Relaxed structures: SnPt3Te8

Biaxial strain was applied to SnPt3Te8 in the (0001) plane. Positive strain is tensile. Indices refer to the conventional cell of the ordered crystal (P-3m1). The atoms and the rest of the lattice relaxed, so that the only stress is the imposed one.

SnPt3Te8 (P-3m1), -1% biaxial strain in the (0001) plane, relaxed in r2SCAN+D3(BJ) (VASP):
{"group": "P-3m1", "cell": {"a": 4.028, "c": 22.153}, "sites": [["Pt", "1a", 0, 0, 0], ["Pt", "2c", 0, 0, 0.238], ["Sn", "1b", 0, 0, 0.5], ["Te", "2d", "1/3", "2/3", 0.0615], ["Te", "2d", "1/3", "2/3", 0.3006], ["Te", "2d", "1/3", "2/3", 0.5825], ["Te", "2d", "1/3", "2/3", 0.8226]]}

SnPt3Te8 (P-3m1), -1% biaxial strain in the (0001) plane, relaxed in rev-vdW-DF2 (VASP):
{"group": "P-3m1", "cell": {"a": 4.061, "c": 21.984}, "sites": [["Pt", "1a", 0, 0, 0], ["Pt", "2c", 0, 0, 0.2387], ["Sn", "1b", 0, 0, 0.5], ["Te", "2d", "1/3", "2/3", 0.0624], ["Te", "2d", "1/3", "2/3", 0.3026], ["Te", "2d", "1/3", "2/3", 0.5864], ["Te", "2d", "1/3", "2/3", 0.8226]]}

SnPt3Te8 (P-3m1), +1% biaxial strain in the (0001) plane, relaxed in r2SCAN+D3(BJ) (VASP):
{"group": "P-3m1", "cell": {"a": 4.109, "c": 21.61}, "sites": [["Pt", "1a", 0, 0, 0], ["Pt", "2c", 0, 0, 0.2378], ["Sn", "1b", 0, 0, 0.5], ["Te", "2d", "1/3", "2/3", 0.0614], ["Te", "2d", "1/3", "2/3", 0.3002], ["Te", "2d", "1/3", "2/3", 0.5831], ["Te", "2d", "1/3", "2/3", 0.8226]]}

SnPt3Te8 (P-3m1), +1% biaxial strain in the (0001) plane, relaxed in rev-vdW-DF2 (VASP):
{"group": "P-3m1", "cell": {"a": 4.144, "c": 21.49}, "sites": [["Pt", "1a", 0, 0, 0], ["Pt", "2c", 0, 0, 0.2386], ["Sn", "1b", 0, 0, 0.5], ["Te", "2d", "1/3", "2/3", 0.062], ["Te", "2d", "1/3", "2/3", 0.302], ["Te", "2d", "1/3", "2/3", 0.5865], ["Te", "2d", "1/3", "2/3", 0.8222]]}

SnPt3Te8 (P-3m1), +2% biaxial strain in the (0001) plane, relaxed in r2SCAN+D3(BJ) (VASP):
{"group": "P-3m1", "cell": {"a": 4.15, "c": 21.349}, "sites": [["Pt", "1a", 0, 0, 0], ["Pt", "2c", 0, 0, 0.2379], ["Sn", "1b", 0, 0, 0.5], ["Te", "2d", "1/3", "2/3", 0.0613], ["Te", "2d", "1/3", "2/3", 0.3002], ["Te", "2d", "1/3", "2/3", 0.5834], ["Te", "2d", "1/3", "2/3", 0.8223]]}

SnPt3Te8 (P-3m1), +2% biaxial strain in the (0001) plane, relaxed in rev-vdW-DF2 (VASP):
{"group": "P-3m1", "cell": {"a": 4.185, "c": 21.242}, "sites": [["Pt", "1a", 0, 0, 0], ["Pt", "2c", 0, 0, 0.2385], ["Sn", "1b", 0, 0, 0.5], ["Te", "2d", "1/3", "2/3", 0.0618], ["Te", "2d", "1/3", "2/3", 0.3018], ["Te", "2d", "1/3", "2/3", 0.5866], ["Te", "2d", "1/3", "2/3", 0.822]]}

SnPt3Te8 (P-3m1), +2% biaxial strain in the (0001) plane, other dimensions held, relaxed in r2SCAN+D3(BJ) (VASP):
{"group": "P-3m1", "cell": {"a": 4.15, "c": 21.877}, "sites": [["Pt", "1a", 0, 0, 0], ["Pt", "2c", 0, 0, 0.2367], ["Sn", "1b", 0, 0, 0.5], ["Te", "2d", "1/3", "2/3", 0.0601], ["Te", "2d", "1/3", "2/3", 0.2976], ["Te", "2d", "1/3", "2/3", 0.581], ["Te", "2d", "1/3", "2/3", 0.8224]]}

SnPt3Te8 (P-3m1), +2% biaxial strain in the (0001) plane, other dimensions held, relaxed in rev-vdW-DF2 (VASP):
{"group": "P-3m1", "cell": {"a": 4.185, "c": 21.735}, "sites": [["Pt", "1a", 0, 0, 0], ["Pt", "2c", 0, 0, 0.2393], ["Sn", "1b", 0, 0, 0.5], ["Te", "2d", "1/3", "2/3", 0.0609], ["Te", "2d", "1/3", "2/3", 0.3015], ["Te", "2d", "1/3", "2/3", 0.5855], ["Te", "2d", "1/3", "2/3", 0.8204]]}
